Relaxed structures: In3AlP2As2

In In3AlP2As2, one As atom in 8 was replaced by N or Ge. All runs used one cell of 32 atoms, in which the atoms and the lattice relaxed.

In3AlP2As2 (Amm2), relaxed in HISS:
{"group": "Amm2", "cell": {"a": 4.135, "b": 8.295, "c": 11.729}, "sites": [["Al", "2b", 0.5, 0, 0.6293], ["As", "4e", 0.5, 0.2397, 0.5052], ["In", "2b", 0.5, 0, 0.1279], ["In", "4d", 0, 0.2492, 0.871], ["P", "2a", 0, 0, 0.25], ["P", "2a", 0, 0, 0.7404]]}

N substituting for As in In3AlP2As2 (Amm2), 1 in 8, relaxed in r2SCAN:
32
Lattice="0 -8.2519 -0.0161 -8.2226 -4.1373 -5.8141 8.2226 -4.1373 -5.8141" pbc="T T T"
Al -2.056 -12.412 -10.109
Al 2.001 -12.393 -10.106
In -2.056 -8.28 -10.143
In 1.979 -8.256 -10.114
P -4.06 -12.471 -8.752
P -0.051 -12.471 -8.752
P -4.057 -8.231 -8.623
P -0.055 -8.231 -8.623
In 4.15 -6.172 -7.457
In -4.069 -10.365 -7.298
In -0.042 -10.365 -7.298
In 4.1 -10.338 -7.336
In -3.877 -6.237 -7.047
In -0.234 -6.237 -7.047
As -6.17 -10.22 -5.754
As 2.058 -10.22 -5.754
As 6.167 -10.231 -5.768
As -6.201 -6.279 -5.775
As 2.089 -6.279 -5.775
As 6.167 -6.299 -5.782
As -2.056 -10.227 -5.685
N -2.056 -6.348 -5.705
Al -2.056 -7.922 -4.588
In -2.056 -4.403 -4.516
Al 2.11 -8.256 -4.292
In 2.132 -4.119 -4.3
P -4.075 -8.175 -3.16
P -0.036 -8.175 -3.16
P -4.081 -4.174 -3.012
P -0.03 -4.174 -3.012
In -0.038 -2.034 -1.643
In 0.011 -6.201 -1.522

N substituting for As in In3AlP2As2 (Amm2), 1 in 8, relaxed in PBEsol:
32
Lattice="0 -8.2261 -0.0147 -8.1956 -4.1235 -5.7868 8.1956 -4.1235 -5.7868" pbc="T T T"
Al -2.049 -12.371 -10.055
Al 1.989 -12.351 -10.05
In -2.049 -8.252 -10.096
In 1.968 -8.23 -10.067
P -4.046 -12.435 -8.7
P -0.052 -12.435 -8.7
P -4.041 -8.205 -8.578
P -0.057 -8.205 -8.578
In 4.138 -6.149 -7.433
In -4.048 -10.334 -7.261
In -0.05 -10.334 -7.261
In 4.084 -10.306 -7.303
In -3.863 -6.217 -7.01
In -0.235 -6.217 -7.01
As -6.186 -6.258 -5.753
As 2.088 -6.258 -5.753
As 6.147 -6.277 -5.759
As -6.145 -10.188 -5.728
As 2.048 -10.188 -5.728
As 6.147 -10.199 -5.743
N -2.049 -6.316 -5.685
As -2.049 -10.195 -5.64
Al -2.049 -7.889 -4.568
In -2.049 -4.395 -4.495
Al 2.109 -8.228 -4.264
In 2.13 -4.107 -4.28
P -4.059 -8.145 -3.148
P -0.039 -8.145 -3.148
P -4.07 -4.163 -3.001
P -0.028 -4.163 -3.001
In -0.04 -2.026 -1.646
In 0.013 -6.183 -1.516

N substituting for As in In3AlP2As2 (Amm2), 1 in 8, relaxed in HSE06:
32
Lattice="0 -8.2409 -0.0168 -8.2184 -4.1324 -5.8157 8.2184 -4.1324 -5.8157" pbc="T T T"
Al -2.055 -12.397 -10.108
Al 2 -12.378 -10.105
In -2.055 -8.269 -10.145
In 1.98 -8.246 -10.116
P -4.057 -12.457 -8.749
P -0.052 -12.457 -8.749
P -4.055 -8.22 -8.627
P -0.055 -8.22 -8.627
In 4.147 -6.166 -7.459
In -4.068 -10.351 -7.303
In -0.042 -10.351 -7.303
In 4.098 -10.323 -7.34
In -3.874 -6.233 -7.047
In -0.235 -6.233 -7.047
As -6.166 -10.208 -5.759
As 2.057 -10.208 -5.759
As 6.164 -10.22 -5.773
As -6.196 -6.271 -5.777
As 2.087 -6.271 -5.777
As 6.164 -6.289 -5.785
As -2.055 -10.216 -5.693
N -2.055 -6.332 -5.711
Al -2.055 -7.907 -4.592
In -2.055 -4.398 -4.516
Al 2.11 -8.246 -4.29
In 2.13 -4.114 -4.301
P -4.073 -8.164 -3.157
P -0.037 -8.164 -3.157
P -4.079 -4.169 -3.014
P -0.03 -4.169 -3.014
In -0.038 -2.033 -1.643
In 0.011 -6.191 -1.524

N substituting for As in In3AlP2As2 (Amm2), 1 in 8, relaxed in HISS:
32
Lattice="0 -8.1884 -0.0161 -8.1716 -4.1056 -5.7823 8.1716 -4.1056 -5.7823" pbc="T T T"
Al -2.043 -12.316 -10.053
In -2.043 -8.216 -10.086
In 1.97 -8.193 -10.057
Al 1.989 -12.301 -10.047
P -4.033 -12.376 -8.694
P -0.053 -12.376 -8.694
P -4.032 -8.165 -8.578
P -0.054 -8.165 -8.578
In 4.121 -6.128 -7.411
In -4.05 -10.283 -7.26
In -0.036 -10.283 -7.26
In 4.077 -10.258 -7.298
In -3.85 -6.19 -7.008
In -0.236 -6.19 -7.008
As 6.129 -6.245 -5.754
As -2.043 -10.155 -5.669
As 6.129 -10.158 -5.742
As -6.134 -10.148 -5.728
As 2.048 -10.148 -5.728
N -2.043 -6.285 -5.681
As -6.157 -6.228 -5.744
As 2.071 -6.228 -5.744
Al -2.043 -7.855 -4.567
In -2.043 -4.365 -4.491
Al 2.097 -8.195 -4.265
In 2.116 -4.088 -4.274
P -4.049 -8.116 -3.132
P -0.037 -8.116 -3.132
P -4.055 -4.142 -2.996
P -0.031 -4.142 -2.996
In -0.035 -2.023 -1.629
In 0.009 -6.152 -1.515

Ge substituting for As in In3AlP2As2 (Amm2), 1 in 8, relaxed in r2SCAN:
32
Lattice="0 -8.3269 0.0191 -8.2897 -4.1499 -5.9384 8.2897 -4.1499 -5.9384" pbc="T T T"
In -2.072 -8.301 -10.353
In 2.088 -8.311 -10.366
Al -2.072 -12.457 -10.335
Al 2.084 -12.464 -10.336
P 0.009 -12.453 -9.041
P 0.013 -8.3 -8.915
P 4.148 -8.308 -8.891
In -4.14 -10.388 -7.469
In -0.005 -10.388 -7.469
In -4.085 -6.189 -7.489
In -0.06 -6.189 -7.489
In 4.138 -10.401 -7.45
In 4.125 -6.222 -7.449
As -6.206 -10.309 -5.856
As -2.072 -10.301 -5.856
As 2.061 -10.309 -5.856
As 6.217 -10.306 -5.857
Ge -2.072 -6.361 -5.859
As -6.179 -6.332 -5.875
As 2.034 -6.332 -5.875
As 6.217 -6.322 -5.871
Al 2.061 -8.314 -4.397
In -2.072 -4.178 -4.427
In 2.057 -4.161 -4.427
Al -2.072 -8.315 -4.337
P -4.157 -8.339 -3.051
P 0.012 -8.339 -3.051
P 4.136 -8.303 -3.102
P -0.004 -4.158 -2.952
P 4.132 -4.15 -2.976
In 0.007 -6.251 -1.511
In 0.02 -2.072 -1.511

Ge substituting for As in In3AlP2As2 (Amm2), 1 in 8, relaxed in PBEsol:
32
Lattice="0 -8.3088 0.0182 -8.2527 -4.1416 -5.9108 8.2527 -4.1416 -5.9108" pbc="T T T"
Al -2.063 -12.431 -10.284
Al 2.077 -12.438 -10.284
In -2.063 -8.286 -10.305
In 2.081 -8.295 -10.317
P 0.009 -12.424 -8.995
P 0.013 -8.283 -8.872
P 4.132 -8.289 -8.846
In -4.059 -6.175 -7.464
In -0.068 -6.175 -7.464
In -4.118 -10.366 -7.436
In -0.008 -10.366 -7.436
In 4.12 -10.379 -7.421
In 4.101 -6.208 -7.416
As -6.141 -6.317 -5.851
As 2.014 -6.317 -5.851
As -6.179 -10.29 -5.83
As -2.063 -10.285 -5.825
As 2.052 -10.29 -5.83
As 6.189 -10.286 -5.831
Ge -2.063 -6.346 -5.823
As 6.189 -6.307 -5.847
Al 2.049 -8.297 -4.373
In -2.063 -4.173 -4.413
In 2.045 -4.153 -4.407
Al -2.063 -8.303 -4.32
P 4.118 -8.282 -3.084
P -4.137 -8.322 -3.032
P 0.01 -8.322 -3.032
P 4.113 -4.141 -2.961
P -0.006 -4.147 -2.936
In 0.006 -6.238 -1.51
In 0.025 -2.067 -1.506
